Relaxed structures: NbMoO5

Biaxial strain was applied to NbMoO5 in the (001) plane. Positive strain is tensile. Indices refer to the conventional cell of the ordered crystal (Amm2). The atoms and the rest of the lattice relaxed, so that the only stress is the imposed one.

NbMoO5 (Amm2), -0.75% biaxial strain in the (001) plane, spin-polarized, relaxed in PBEsol (VASP):
{"group": "Amm2", "cell": {"a": 3.767, "b": 3.804, "c": 12.988}, "sites": [["Mo", "2a", 0, 0, 0.1558], ["Nb", "2a", 0, 0, 0.8642], ["O", "2a", 0, 0, 0.0032], ["O", "2a", 0, 0, 0.3148], ["O", "2a", 0, 0, 0.664], ["O", "2b", 0.5, 0, 0.1555], ["O", "2b", 0.5, 0, 0.8425]]}

NbMoO5 (Amm2), -1.5% biaxial strain in the (001) plane, spin-polarized, relaxed in PBEsol (VASP):
{"group": "Amm2", "cell": {"a": 3.739, "b": 3.776, "c": 13.07}, "sites": [["Mo", "2a", 0, 0, 0.1561], ["Nb", "2a", 0, 0, 0.8658], ["O", "2a", 0, 0, 0.0036], ["O", "2a", 0, 0, 0.3145], ["O", "2a", 0, 0, 0.6632], ["O", "2b", 0.5, 0, 0.1558], ["O", "2b", 0.5, 0, 0.841]]}

NbMoO5 (Amm2), -2.25% biaxial strain in the (001) plane, spin-polarized, relaxed in PBEsol (VASP):
{"group": "Amm2", "cell": {"a": 3.71, "b": 3.747, "c": 13.149}, "sites": [["Mo", "2a", 0, 0, 0.1564], ["Nb", "2a", 0, 0, 0.8672], ["O", "2a", 0, 0, 0.0041], ["O", "2a", 0, 0, 0.3142], ["O", "2a", 0, 0, 0.6625], ["O", "2b", 0.5, 0, 0.1559], ["O", "2b", 0.5, 0, 0.8396]]}

NbMoO5 (Amm2), -2.25% biaxial strain in the (001) plane, other dimensions held, spin-polarized, relaxed in PBEsol (VASP):
{"group": "Amm2", "cell": {"a": 3.71, "b": 3.747, "c": 12.862}, "sites": [["Mo", "2a", 0, 0, 0.1566], ["Nb", "2a", 0, 0, 0.8648], ["O", "2a", 0, 0, 0.0042], ["O", "2a", 0, 0, 0.316], ["O", "2a", 0, 0, 0.6641], ["O", "2b", 0.5, 0, 0.1563], ["O", "2b", 0.5, 0, 0.8379]]}
